V3Al3BiSb2 (C2)

This crystal was modelled from VAlBi (P3112; itself made from NbSi2 by substitution) by replacing 66.7% of the Bi by Sb in an ordered pattern.

VASP relaxed the cell in PBE, with PBE PAW potentials (Al, V_sv, Sb, Bi_d), a 500 eV cutoff, Gaussian smearing of 0.1 eV. A copy was also relaxed with the machine-learned potential PET-OMat-S.

Computing times, on virtual CPUs of a shared server
Method | k-points | One run
PBE (VASP) | 7×7×4 | 2.5 min on 8 CPUs
PET-OMat-S | n/a | under 1 s on 1 CPU
One run is the wall time to compute the 9-atom cell from scratch, at fixed geometry with those k-points, plus any analysis of its bands, orbitals and charges, which differs between methods.

The density of states is a broadened average over interpolated bands, and can be 20% or more from the value at the Fermi level itself. The spins were started parallel, and another order may lie lower.

data_V3Al3BiSb2
_symmetry_space_group_name_H-M 'C2'
_symmetry_Int_Tables_number 5
_cell_length_a 5.087
_cell_length_b 8.781
_cell_length_c 7.117
_cell_angle_alpha 90
_cell_angle_beta 90.19
_cell_angle_gamma 90
loop_
_atom_site_label
_atom_site_fract_x
_atom_site_fract_y
_atom_site_fract_z
Al1 0.2299 0.5869 0.1618
Al2 0 0.8227 0.5
V1 0 0.4979 0.5
V2 0.2513 0.2527 0.162
Sb1 0.2411 0.9195 0.1678
Bi1 0 0.1614 0.5

Formation energy (eV/atom): PBE gives 0.022, PET-OMat-S gives 0.051
Spin moment per atom (μB): PBE gives 0.17
Volume per atom (Å³): PBE gives 17.66, PET-OMat-S gives 17.49
Bulk modulus (GPa): PET-OMat-S gives 115
Density of states within 0.4 eV of E_F (states/eV per atom): PBE gives 0.61

It has no band gap in PBE, and the states at the Fermi level are mainly V d.

At 0 K, PET-OMat-S finds no imaginary vibration in a supercell of 72 atoms. In PBE it is unstable against its elements.